Crystal record: Ga4AlP4Sb (Imm2)

The starting structure is that of GaP (F-43m), with 1/5 of the P replaced by Sb and 1/5 of the Ga replaced by Al in one ordered arrangement.

Method
Structure relaxed by HSE06 in our DFT code. Relaxed separately: r2SCAN (our DFT code) and the machine-learned potential MACE-MPA-0.

Computing times, on virtual CPUs of a shared AMD EPYC server
Method | k-points | One run
HSE06 (our DFT code) | 4×4×4 | 66 s on 2 CPUs
r2SCAN (our DFT code) | 7×7×7 | 2.2 min on 1 CPU
rSCAN (VASP) | 7×7×7 | not given
TASK (VASP) | 7×7×7 | not given
B1WC (VASP) | 4×4×4 | not given
MACE-MPA-0 | n/a | under 1 s on 1 CPU
One run is the wall time to compute the 10-atom cell from scratch, at fixed geometry with those k-points, plus any analysis of its bands, orbitals and charges, which differs between methods. Semilocal runs correct the energies, forces and stresses of HSE06 (our DFT code) for a coarse k-mesh, and a single run's time leaves them out.

Spin-orbit coupling is left out of the properties listed below, though the crystal holds Sb. The formation energy's elemental references include orthorhombic P. The hardness isn't simulated, but is estimated as 0.151 times the shear modulus, by Teter's empirical rule. In tests on known covalent crystals, that was typically within 20% of the measured hardness, and at times 50% off. It leaves out the hardening of real samples by alloying, dopants and other defects. The HSE06 k-mesh is coarse, which can put its gap about 0.05 eV off.

Properties
Property | HSE06 | r2SCAN | MACE-MPA-0
Band gap (eV) | 1.40 | 1.00 | n/a
Formation energy (eV/atom) | −0.451 | −0.451 | −0.371
Volume per atom (Å³) | 21.93 | 21.84 | 22.43
Bulk modulus (GPa) | n/a | n/a | 74
Vickers hardness estimate (GPa) | n/a | n/a | 5.9
Harmonic-mean hole mass (m_e) | n/a | 0.31 | n/a

In HSE06 the gap is nearly direct. PBEsol in our DFT code disagrees on the band gap, giving 0.62 eV. PBEsol+D3(BJ) in the program VASP disagrees on the band gap, giving 0.63 eV.

Stability
At 0 K, HSE06 finds no imaginary vibration at the zone centre.

Structure
The crystal is orthorhombic, Imm2 (No. 44), with a = 3.955 Å, b = 19.830 Å, c = 5.593 Å. Its sites are Al 2a (0, 0, 0.045); P 4d (0, 0.1049, 0.251), 4d (0, 0.2959, 0.248); Ga 4d (0, 0.3901, 0.990), 4d (0, 0.2000, 0.990); Sb 2b (0, 1/2, 0.249).